Relaxed structures: Zr3Ge3N8

In Zr3Ge3N8, every Ge atom was replaced by Si or Sn. Each began in the structure of Zr3Ge3N8, and the atoms and the lattice relaxed within its symmetry.

Zr3Si3N8 (R3), relaxed in PBE (VASP):
{"group": "R3", "cell": {"a": 9.298, "c": 6.747}, "sites": [["N", "3a", 0, 0, 0.0779], ["N", "3a", 0, 0, 0.4961], ["N", "9b", 0.0258, 0.4453, 0.5335], ["N", "9b", 0.1274, 0.7911, 0.2721], ["Si", "9b", 0.0541, 0.2173, 0.1076], ["Zr", "9b", 0.0935, 0.554, 0.2289]]}

Zr3Si3N8 (R3), held on the lattice of Zr3Ge3N8, relaxed in PBE (VASP):
{"group": "R3", "cell": {"a": 10.071, "c": 6.584}, "sites": [["N", "3a", 0, 0, 0.0729], ["N", "3a", 0, 0, 0.5531], ["N", "9b", 0.0177, 0.5421, 0.9397], ["N", "9b", 0.0197, 0.4533, 0.5157], ["Si", "9b", 0.0441, 0.2152, 0.0954], ["Zr", "9b", 0.0715, 0.8453, 0.5739]]}
